Relaxed structures: HfZr3O8

One point defect at a time was put into HfZr3O8: O vacancy (site 3 of 6); O vacancy (site 4 of 6). The perfect cell has 24 atoms. Its lattice was held, and the atoms relaxed.

HfZr3O8 (Amm2), relaxed in RPBE (SIESTA):
{"group": "Amm2", "cell": {"a": 3.646, "b": 7.282, "c": 10.677}, "sites": [["Hf", "2b", 0.5, 0, 0.4992], ["O", "2a", 0, 0, 0.1547], ["O", "2a", 0, 0, 0.406], ["O", "2a", 0, 0, 0.6545], ["O", "2a", 0, 0, 0.9047], ["O", "4e", 0.5, 0.2476, 0.3454], ["O", "4e", 0.5, 0.249, 0.5947], ["Zr", "2b", 0.5, 0, 0.0006], ["Zr", "4d", 0, 0.2499, 0.7501]]}

A neutral O vacancy (site 3 of 6) in HfZr3O8 (Amm2), 24-atom cell, relaxed in r2SCAN (VASP):
23
Lattice="0 7.1833 0 7.1874 0 0 -3.5937 3.5916 -5.2131" pbc="T T T"
Hf -1.752 7.183 -5.177
Hf 1.752 7.183 -5.177
O 0 3.592 -4.178
O 3.594 3.592 -4.17
O 3.594 7.183 -4.211
O -1.777 5.484 -3.649
O 1.777 5.484 -3.649
O -1.777 8.883 -3.649
O 1.777 8.883 -3.649
Zr 0 1.809 -2.596
Zr 0 5.374 -2.596
Zr 3.594 5.399 -2.618
Zr 3.594 8.968 -2.618
O 0 3.592 -1.579
O 0 7.183 -1.61
O 3.594 7.183 -1.571
O 3.594 3.592 -1.537
O 1.812 1.804 -1.022
O 5.376 1.804 -1.022
O 1.812 5.38 -1.022
O 5.376 5.38 -1.022
Zr 1.81 7.183 -0.03
Zr 5.377 7.183 -0.03

A neutral O vacancy (site 3 of 6) in HfZr3O8 (Amm2), 24-atom cell, relaxed in PBEsol (Quantum ESPRESSO):
23
Lattice="0 7.1585 0 7.1602 0 0 -3.5801 3.5792 -5.1692" pbc="T T T"
Hf -1.744 7.158 -5.136
Hf 1.744 7.158 -5.136
O 0 3.579 -4.121
O 3.58 3.579 -4.123
O 3.58 7.158 -4.136
O -1.769 5.456 -3.635
O 1.769 5.456 -3.635
O -1.769 8.861 -3.635
O 1.769 8.861 -3.635
Zr 0 1.804 -2.572
Zr 0 5.354 -2.572
Zr 3.58 5.385 -2.596
Zr 3.58 8.932 -2.596
O 0 7.158 -1.59
O 0 3.579 -1.533
O 3.58 3.579 -1.505
O 3.58 7.158 -1.534
O 1.806 1.789 -1.037
O 5.355 1.789 -1.037
O 1.806 5.369 -1.037
O 5.355 5.369 -1.037
Zr 1.806 7.158 -0.027
Zr 5.355 7.158 -0.027

A neutral O vacancy (site 3 of 6) in HfZr3O8 (Amm2), 24-atom cell, relaxed in RPBE (SIESTA):
23
Lattice="0 7.282 0 7.2923 0 0 -3.6461 3.641 -5.3383" pbc="T T T"
Hf -1.773 7.282 -5.295
Hf 1.773 7.282 -5.295
O 0 3.641 -4.325
O 3.646 3.641 -4.31
O 3.646 7.282 -4.345
O -1.804 5.567 -3.698
O 1.804 5.567 -3.698
O -1.804 8.997 -3.698
O 1.804 8.997 -3.698
Zr 0 1.827 -2.664
Zr 0 5.455 -2.664
Zr 3.646 5.476 -2.682
Zr 3.646 9.088 -2.682
O 0 3.641 -1.673
O 0 7.282 -1.684
O 3.646 7.282 -1.651
O 3.646 3.641 -1.617
O 1.841 1.823 -1.011
O 5.451 1.823 -1.011
O 1.841 5.459 -1.011
O 5.451 5.459 -1.011
Zr 1.837 7.282 -0.033
Zr 5.455 7.282 -0.033

A neutral O vacancy (site 4 of 6) in HfZr3O8 (Amm2), 24-atom cell, relaxed in r2SCAN (VASP):
23
Lattice="0 7.1833 0 7.1874 0 0 -3.5937 3.5916 -5.2131" pbc="T T T"
Hf -1.828 7.183 -5.184
Hf 1.828 7.183 -5.184
O 0 7.183 -4.279
O 0 3.592 -4.159
O 3.594 3.592 -4.166
O 3.594 7.183 -4.2
O -1.786 5.395 -3.643
O 1.786 5.395 -3.643
O -1.786 8.971 -3.643
O 1.786 8.971 -3.643
Zr 0 1.816 -2.634
Zr 3.594 1.86 -2.575
Zr 3.594 5.324 -2.575
Zr 0 5.367 -2.634
O 0 3.592 -1.554
O 0 7.183 -1.582
O 3.594 7.183 -1.557
O 1.88 1.84 -1.028
O 5.308 1.84 -1.028
O 1.88 5.343 -1.028
O 5.308 5.343 -1.028
Zr 1.823 7.183 -0.023
Zr 5.365 7.183 -0.023

A neutral O vacancy (site 4 of 6) in HfZr3O8 (Amm2), 24-atom cell, relaxed in RPBE (SIESTA):
23
Lattice="0 7.282 0 7.2923 0 0 -3.6461 3.641 -5.3383" pbc="T T T"
Hf -1.843 7.282 -5.318
Hf 1.843 7.282 -5.318
O 0 7.282 -4.391
O 0 3.641 -4.305
O 3.646 3.641 -4.305
O 3.646 7.282 -4.342
O -1.813 5.464 -3.69
O 1.813 5.464 -3.69
O -1.813 9.1 -3.69
O 1.813 9.1 -3.69
Zr 0 5.445 -2.7
Zr 0 9.119 -2.7
Zr 3.646 1.874 -2.639
Zr 3.646 5.408 -2.639
O 0 7.282 -1.654
O 0 3.641 -1.639
O 3.646 7.282 -1.638
O 1.916 1.856 -1.021
O 5.376 1.856 -1.021
O 1.916 5.426 -1.021
O 5.376 5.426 -1.021
Zr 1.848 7.282 -0.022
Zr 5.445 7.282 -0.022
